BaMgBiBr (R-3m)

This crystal was built from BaCaBiBr (R-3m) by replacing Ca by Sr, then replacing Sr by Mg.

The geometry is from r2SCAN (500 eV cutoff) under symmetry constraints. Values from the hybrid HSE06, PBEsol and r2SCAN+SOC follow a separate relaxation.

Computing times, on virtual CPUs of a shared AMD EPYC server
Method | k-points | One run
r2SCAN | 5×5×5 | 54 s on 1 CPU
PBEsol | 5×5×5 | 31 s on 1 CPU
r2SCAN+SOC | 5×5×5 | 58 s on 2 CPUs
HSE06 | 3×3×3 | 71 s on 1 CPU
One run is the wall time to compute the 8-atom cell from scratch, at fixed geometry with those k-points, plus any analysis of its bands, orbitals and charges, which differs between methods. Semilocal runs correct the energies, forces and stresses of HSE06 for a coarse k-mesh, and a single run's time leaves them out.

The formation energy's elemental references include the Br2 molecule. The HSE06 k-mesh is coarse, which can put its gap about 0.1 eV off.

The crystal is trigonal (R-3m). Its primitive cell in POSCAR format:
BaMgBiBr
1.0
2.4946 4.3208 0
-2.4946 4.3208 0
0 -2.8805 13.3778
Mg Br Ba Bi
2 2 2 2
Direct
0.3081 0.3081 0.9243
0.6919 0.6919 0.0757
0.1956 0.1956 0.5869
0.8044 0.8044 0.4131
0.1026 0.1026 0.3078
0.8974 0.8974 0.6922
0.3814 0.3814 0.1443
0.6186 0.6186 0.8557

At 0 K, PBEsol finds no imaginary vibration at the zone centre.

Property | r2SCAN | HSE06 | PBEsol | r2SCAN+SOC
Band gap (eV) | 1.55 | 1.68 | 1.10 | 1.03
Formation energy (eV/atom) | −1.465 | −1.394 | −1.276 | −1.446
Volume per atom (Å³) | 36.05 | 36.36 | 34.63 | 36.01
Bulk modulus (GPa) | n/a | n/a | 30 | n/a
Harmonic-mean electron mass (m_e) | 0.219 | 0.202 | 0.192 | n/a
Harmonic-mean hole mass (m_e) | 0.39 | 0.36 | 0.33 | 0.25
Shear modulus (GPa) | n/a | n/a | 16 | n/a
Debye temperature from elasticity (K) | n/a | n/a | 174 | n/a
Highest TO phonon at Γ (cm⁻¹) | n/a | n/a | 233 | n/a

In r2SCAN the gap is nearly direct; the valence edge is mainly Bi p; the conduction edge is mainly Mg s.